Triclinic Cs2NaLi2Br5 from first principles

Cs2NaLi2Br5 was modelled from Cs2Li3Br5 (C2/m) by replacing 33.3% of the Li by Na in an ordered pattern, then rearranging the Na and Li atoms into a pattern of space group P-1.

The geometry is from PBEsol (GPAW, 400 eV cutoff) under symmetry constraints. Single-point runs followed with the hybrid HSE06 (VASP). Values from the machine-learned potential PET-OMat-S follow a separate relaxation.

Computing times, on virtual CPUs of a shared Intel Xeon server
Method | k-points | One run
PBEsol (GPAW) | 3×3×2 | 6.7 min on 2 CPUs
r2SCAN (VASP) | 3×3×2 | not given
TASK (VASP) | 3×3×2 | not given
CAM-B3LYP (VASP) | 2×2×1 | not given
HSE06 (VASP) | 2×2×1 | not given
PET-OMat-S | n/a | under 1 s on 1 CPU
One run is the wall time to compute the 20-atom cell from scratch, at fixed geometry with those k-points, plus any analysis of its bands, orbitals and charges, which differs between methods.

The formation energy's elemental references include the Br2 molecule.

The crystal is triclinic, P-1 (No. 2), with a = 8.407 Å, b = 9.623 Å, c = 9.714 Å, α = 99.6°, β = 106.3°, γ = 112.9°. Its sites are Li 2i (0.934, 0.291, 0.000), 2i (0.219, 0.611, 0.311); Na 2i (0.110, 0.094, 0.232); Br 2i (0.465, 0.264, 0.484), 2i (0.089, 0.805, 0.292), 2i (0.005, 0.345, 0.307), 2i (0.267, 0.564, 0.068), 2i (0.253, 0.026, 0.014); Cs 2i (0.400, 0.001, 0.703), 2i (0.665, 0.502, 0.280).

At 0 K, PET-OMat-S finds no imaginary vibration in a supercell of 40 atoms. In PBEsol another ordering, of space group C2/m, lies 30 meV/atom lower.

Band gap (eV): PBEsol gives 4.13, HSE06 gives 5.41
Formation energy (eV/atom): PBEsol gives −1.753, PET-OMat-S gives −1.757
Volume per atom (Å³): PBEsol gives 33.00, PET-OMat-S gives 36.69
Bulk modulus (GPa): PET-OMat-S gives 8

In PBEsol the gap is direct in this ordered cell; the valence edge is mainly Br p. CAM-B3LYP typically makes a semiconductor's gap 2.5 eV too wide. The hybrid CAM-B3LYP in the program VASP disagrees on the band gap, giving 8.40 eV. TASK in the program VASP disagrees on the band gap, giving 7.47 eV.